Relaxed structures: Ga3Al3P4As2

One point defect at a time was put into Ga3Al3P4As2: Al vacancy (next to 4 P); Cu interstitial. The perfect cell has 24 atoms. Its lattice was held, and the atoms relaxed.

Ga3Al3P4As2 (P-4m2), relaxed in r2SCAN:
{"group": "P-4m2", "cell": {"a": 3.917, "c": 16.58}, "sites": [["Al", "1c", 0.5, 0.5, 0.5], ["Al", "2f", 0.5, 0.5, 0.1743], ["As", "2g", 0, 0.5, 0.9128], ["Ga", "1a", 0, 0, 0], ["Ga", "2e", 0, 0, 0.3373], ["P", "2g", 0, 0.5, 0.2556], ["P", "2g", 0, 0.5, 0.5812]]}

Ga3Al3P4As2 (P-4m2), relaxed in PBEsol:
{"group": "P-4m2", "cell": {"a": 3.911, "c": 16.545}, "sites": [["Al", "1c", 0.5, 0.5, 0.5], ["Al", "2f", 0.5, 0.5, 0.1747], ["As", "2g", 0, 0.5, 0.9128], ["Ga", "1a", 0, 0, 0], ["Ga", "2e", 0, 0, 0.3375], ["P", "2g", 0, 0.5, 0.2561], ["P", "2g", 0, 0.5, 0.5812]]}

Ga3Al3P4As2 (P-4m2), relaxed in r2SCAN+D4:
{"group": "P-4m2", "cell": {"a": 3.903, "c": 16.518}, "sites": [["Al", "1c", 0.5, 0.5, 0.5], ["Al", "2f", 0.5, 0.5, 0.1743], ["As", "2g", 0, 0.5, 0.9128], ["Ga", "1a", 0, 0, 0], ["Ga", "2e", 0, 0, 0.3373], ["P", "2g", 0, 0.5, 0.2557], ["P", "2g", 0, 0.5, 0.5812]]}

A neutral Al vacancy (next to 4 P) in Ga3Al3P4As2 (P-4m2), 24-atom cell, relaxed in r2SCAN:
{"group": "I-42m", "cell": {"a": 5.539, "c": 33.159}, "sites": [["Al", "2b", 0, 0, 0.5], ["Al", "4e", 0, 0, 0.1624], ["Al", "4e", 0, 0, 0.3381], ["As", "8i", 0.2495, 0.2495, 0.7063], ["Ga", "4d", 0, 0.5, 0.25], ["Ga", "8h", 0, 0.5, 0.0795], ["P", "8i", 0.2474, 0.2474, 0.5401], ["P", "8i", 0.2496, 0.2496, 0.8783]]}

A neutral Al vacancy (next to 4 P) in Ga3Al3P4As2 (P-4m2), 24-atom cell, relaxed in PBEsol:
{"group": "I-42m", "cell": {"a": 5.531, "c": 33.09}, "sites": [["Al", "2b", 0, 0, 0.5], ["Al", "4e", 0, 0, 0.1609], ["Al", "4e", 0, 0, 0.3389], ["As", "8i", 0.2498, 0.2498, 0.2058], ["Ga", "4d", 0, 0.5, 0.25], ["Ga", "8h", 0, 0.5, 0.0777], ["P", "8i", 0.2439, 0.2439, 0.0377], ["P", "8i", 0.2491, 0.2491, 0.3798]]}

A neutral Al vacancy (next to 4 P) in Ga3Al3P4As2 (P-4m2), 24-atom cell, relaxed in r2SCAN+D4:
{"group": "I-42m", "cell": {"a": 5.52, "c": 33.037}, "sites": [["Al", "2b", 0, 0, 0.5], ["Al", "4e", 0, 0, 0.162], ["Al", "4e", 0, 0, 0.3383], ["As", "8i", 0.2497, 0.2497, 0.7061], ["Ga", "4d", 0, 0.5, 0.25], ["Ga", "8h", 0, 0.5, 0.0789], ["P", "8i", 0.2497, 0.2497, 0.0393], ["P", "8i", 0.25, 0.25, 0.3787]]}

A neutral Cu interstitial in Ga3Al3P4As2 (P-4m2), 24-atom cell, relaxed in r2SCAN:
25
Lattice="-3.9167 3.9167 0 -3.9167 -3.9167 0 3.9167 0 16.5796" pbc="T T T"
As -3.917 -2.003 1.358
As -3.917 1.847 1.358
Al -1.958 -2.037 2.835
Al -1.958 1.88 2.835
Cu 0 -0.078 2.93
P -5.847 -0.078 4.206
P -1.986 -0.078 4.206
Ga -3.917 -0.078 5.634
Ga 0 -0.078 5.607
P -3.917 -2.049 6.937
P -3.917 1.892 6.937
Al -1.958 -2.037 8.266
Al -1.958 1.88 8.266
P -1.965 -0.078 9.587
P 1.965 -0.078 9.587
Ga -3.917 -0.078 10.93
Ga 0 -0.078 10.912
P 0 -2.029 12.26
P 0 1.872 12.26
Al -1.958 -2.037 13.585
Al -1.958 1.88 13.585
As -1.983 -0.078 15.015
As 1.983 -0.078 15.015
Ga 0 -0.078 16.39
Ga 0 3.838 16.477

A neutral Cu interstitial in Ga3Al3P4As2 (P-4m2), 24-atom cell, relaxed in PBEsol:
25
Lattice="-3.9108 3.9108 0 -3.9108 -3.9108 0 3.9108 0 16.5451" pbc="T T T"
As -3.911 -1.986 1.357
As -3.911 1.83 1.357
Al -1.955 -2.034 2.837
Al -1.955 1.877 2.837
Cu 0 -0.078 2.909
P -5.839 -0.078 4.207
P -1.983 -0.078 4.207
Ga -3.911 -0.078 5.63
Ga 0 -0.078 5.595
P -3.911 -2.048 6.92
P -3.911 1.891 6.92
Al -1.955 -2.034 8.248
Al -1.955 1.877 8.248
P -1.963 -0.078 9.567
P 1.963 -0.078 9.567
Ga -3.911 -0.078 10.907
Ga 0 -0.078 10.884
P 0 -2.024 12.227
P 0 1.867 12.227
Al -1.955 -2.034 13.551
Al -1.955 1.877 13.551
As -1.992 -0.078 14.986
As 1.992 -0.078 14.986
Ga 0 -0.078 16.337
Ga 0 3.833 16.466

A neutral Cu interstitial in Ga3Al3P4As2 (P-4m2), 24-atom cell, relaxed in r2SCAN+D4:
25
Lattice="-3.9029 3.9029 0 -3.9029 -3.9029 0 3.9029 0 16.5184" pbc="T T T"
As -3.903 -1.994 1.352
As -3.903 1.837 1.352
Al -1.951 -2.03 2.826
Al -1.951 1.873 2.826
Cu 0 -0.078 2.918
P -5.823 -0.078 4.194
P -1.983 -0.078 4.194
Ga -3.903 -0.078 5.618
Ga 0 -0.078 5.586
P -3.903 -2.042 6.91
P -3.903 1.886 6.91
Al -1.951 -2.03 8.235
Al -1.951 1.873 8.235
P -1.958 -0.078 9.551
P 1.958 -0.078 9.551
Ga -3.903 -0.078 10.889
Ga 0 -0.078 10.871
P 0 -2.022 12.213
P 0 1.865 12.213
Al -1.951 -2.03 13.534
Al -1.951 1.873 13.534
As -1.977 -0.078 14.96
As 1.977 -0.078 14.96
Ga 0 -0.078 16.327
Ga 0 3.825 16.419
